Relaxed structures: LaCr2BO6

One point defect at a time was put into LaCr2BO6: La vacancy; Cr-on-La antisite. The perfect cell has 40 atoms. Its lattice was held, and the atoms relaxed.

A neutral La vacancy in LaCr2BO6 (R32), 40-atom cell, spin-polarized, relaxed in PBE (VASP):
{"group": "R3", "cell": {"a": 10.124, "c": 14.447}, "sites": [["B", "3a", 0, 0, 0.4886], ["B", "9b", 0.0069, 0.4916, 0.5062], ["Cr", "3a", 0, 0, 0.2547], ["Cr", "3a", 0, 0, 0.7523], ["Cr", "9b", 0.1655, 0.8301, 0.0781], ["Cr", "9b", 0.1886, 0.8069, 0.6036], ["La", "9b", 0.1756, 0.8239, 0.3008], ["O", "9b", 0.0069, 0.18, 0.8352], ["O", "9b", 0.012, 0.2905, 0.0011], ["O", "9b", 0.0125, 0.6335, 0.5095], ["O", "9b", 0.0752, 0.893, 0.6607], ["O", "9b", 0.1474, 0.4646, 0.84], ["O", "9b", 0.1515, 0.6677, 0.6795], ["O", "9b", 0.1527, 0.0303, 0.4926], ["O", "9b", 0.1689, 0.1323, 0.3299]]}

A neutral Cr-on-La antisite in LaCr2BO6 (R32), 40-atom cell, spin-polarized, relaxed in PBE (VASP):
{"group": "R3", "cell": {"a": 10.124, "c": 14.447}, "sites": [["B", "3a", 0, 0, 0.5119], ["B", "9b", 0.1648, 0.3391, 0.8323], ["Cr", "3a", 0, 0, 0.2494], ["Cr", "3a", 0, 0, 0.7384], ["Cr", "3a", 0, 0, 0.9211], ["Cr", "9b", 0.0058, 0.507, 0.2585], ["Cr", "9b", 0.046, 0.5213, 0.7384], ["La", "9b", 0.0278, 0.5128, 0.0356], ["O", "9b", 0.0196, 0.1489, 0.5089], ["O", "9b", 0.021, 0.1927, 0.834], ["O", "9b", 0.0301, 0.8622, 0.6696], ["O", "9b", 0.0378, 0.6949, 0.8263], ["O", "9b", 0.0526, 0.3711, 0.6694], ["O", "9b", 0.1625, 0.161, 0.9858], ["O", "9b", 0.1635, 0.4798, 0.8347], ["O", "9b", 0.1799, 0.1089, 0.3329]]}
